K3F2Cl (P-3m1)

This crystal was built from Cs3F2Cl (P-3m1) by replacing Cs by K.

How was it computed?
HSE06: hybrid DFT (VASP), gave the structure
r2SCAN: meta-GGA DFT (VASP), relaxed for itself

Computing times, on virtual CPUs of a shared Intel Xeon server
Method | k-points | One run
HSE06 (VASP) | 6×6×3 | not given
r2SCAN (VASP) | 7×7×3 | not given
r2SCAN (Quantum ESPRESSO) | 7×7×3 | 4.4 min on 2 CPUs
MS1 (VASP) | 7×7×3 | not given
B3LYP (Quantum ESPRESSO) | 4×4×2 | 3.2 min on 8 CPUs
HSE06+BSE (VASP) | 7×7×3 | not given
One run is the wall time to compute the 6-atom cell from scratch, at fixed geometry with those k-points, plus any analysis of its bands, orbitals and charges, which differs between methods. Semilocal runs correct the energies, forces and stresses of HSE06 (VASP) for a coarse k-mesh, and a single run's time leaves them out. The time of a method with +BSE in its name includes its semilocal bands and screening, but not the run whose gap it borrows.

For the thermal conductivity, force constants were fitted to randomly displaced supercells, with k-meshes of their own, for the phonons' Boltzmann equation with three-phonon, four-phonon and isotope scattering. The crystal is perfect, ordered and at its 0 K volume, and conduction and scattering by electrons are left out. With r2SCAN or PBEsol, half of about 90 measured crystals came within a fifth and nine in ten within a factor of 2, not counting the softest and most anharmonic, for which no value is given. Heat that tunnels between modes is added, by Wigner's formula. Where no program gave Born charges under r2SCAN, PBEsol's were used, which in eleven tests changed a value by up to 4%. Where vibrations are sensitive to thermal motion, as here, PBEsol has typically come out a sixth too low.

Where are the atoms?
{"space_group": "P-3m1 (No. 164)", "abc_angstrom": [4.012, 4.012, 9.952], "angles": [90, 90, 120], "sites": [["F", "2d", 0.6667, 0.3333, 0.1487], ["Cl", "1b", 0, 0, 0.5], ["K", "1a", 0, 0, 0], ["K", "2d", 0.3333, 0.6667, 0.2984]]}

What is known of its stability?
At 0 K, PBEsol in the program VASP finds no imaginary vibration at the zone centre.

What does the calculation predict?
Band gap (eV): HSE06 gives 6.18, r2SCAN gives 5.44
Formation energy (eV/atom): HSE06 gives −2.520, r2SCAN gives −2.668
Volume per atom (Å³): HSE06 gives 23.13, r2SCAN gives 22.32
Mean lattice thermal conductivity at 300 K (W/(m K)): r2SCAN gives 2.23

In HSE06 the gap is direct; the valence edge is mainly Cl p; the conduction edge is mainly K s and F s. Excitons were added by the Bethe-Salpeter equation (HSE06+BSE, in VASP), on PBEsol bands moved rigidly to the gap of HSE06. In tests, such excitons' binding energies lay up to 35% above those of published calculations. The ions are held still. In a polar crystal their screening weakens the real binding, at times severalfold if it is well under 1 eV. The equation's k-mesh and limited bands can put its refractive index 5% off, or 10% near the absorption edge. HSE06's gap is often 1 to 3 eV too narrow in a wide-gap crystal, and about 1 eV in a thin film, which puts the excitons too low by as much, and an index up to 15% too high. In HSE06+BSE, the lowest direct exciton's binding energy is 1.08 eV, the lowest bright exciton's energy is 5.10 eV and the mean refractive index at 589 nm is 1.58. The binding energy counts from the smallest direct gap, and that exciton is bright.